Relaxed structures: Co3Si

In Co3Si, the spins of the Co atoms were started parallel, alternating in sign from one plane of Co to the next, or absent. The atoms, the lattice and the sizes of the moments relaxed in each state.

Co3Si (Pm-3m), spins ferromagnetic, relaxed in PBEsol (our DFT code):
{"group": "Pm-3m", "cell": {"a": 3.437}, "sites": [["Co", "3c", 0, 0.5, 0.5], ["Si", "1a", 0, 0, 0]]}

Co3Si (Pm-3m), spins ferromagnetic, relaxed in optB86b-vdW (VASP):
{"group": "Pm-3m", "cell": {"a": 3.456}, "sites": [["Co", "3c", 0, 0.5, 0.5], ["Si", "1a", 0, 0, 0]]}

Co3Si (Pm-3m), spins ferromagnetic, relaxed in r2SCAN (our DFT code) (doubtful):
{"group": "Pm-3m", "cell": {"a": 3.517}, "sites": [["Co", "3c", 0, 0.5, 0.5], ["Si", "1a", 0, 0, 0]]}

Co3Si (Pm-3m), spins ferromagnetic, relaxed in MS1 (VASP) (doubtful):
{"group": "Pm-3m", "cell": {"a": 3.496}, "sites": [["Co", "3c", 0, 0.5, 0.5], ["Si", "1a", 0, 0, 0]]}

Co3Si (Pm-3m), spins alternating (111) planes, relaxed in PBEsol (our DFT code):
{"group": "Pm-3m", "cell": {"a": 3.433}, "sites": [["Co", "3c", 0, 0.5, 0.5], ["Si", "1a", 0, 0, 0]]}

Co3Si (Pm-3m), spins alternating (111) planes, relaxed in optB86b-vdW (VASP):
{"group": "Pm-3m", "cell": {"a": 3.453}, "sites": [["Co", "3c", 0, 0.5, 0.5], ["Si", "1a", 0, 0, 0]]}

Co3Si (Pm-3m), no spin, relaxed in PBEsol (our DFT code):
{"group": "Pm-3m", "cell": {"a": 3.434}, "sites": [["Co", "3c", 0, 0.5, 0.5], ["Si", "1a", 0, 0, 0]]}

Co3Si (Pm-3m), no spin, relaxed in optB86b-vdW (VASP):
{"group": "Pm-3m", "cell": {"a": 3.453}, "sites": [["Co", "3c", 0, 0.5, 0.5], ["Si", "1a", 0, 0, 0]]}

Co3Si (Pm-3m), no spin, relaxed in r2SCAN (our DFT code):
{"group": "Pm-3m", "cell": {"a": 3.437}, "sites": [["Co", "3c", 0, 0.5, 0.5], ["Si", "1a", 0, 0, 0]]}

Co3Si (Pm-3m), no spin, relaxed in MS1 (VASP):
{"group": "Pm-3m", "cell": {"a": 3.429}, "sites": [["Co", "3c", 0, 0.5, 0.5], ["Si", "1a", 0, 0, 0]]}
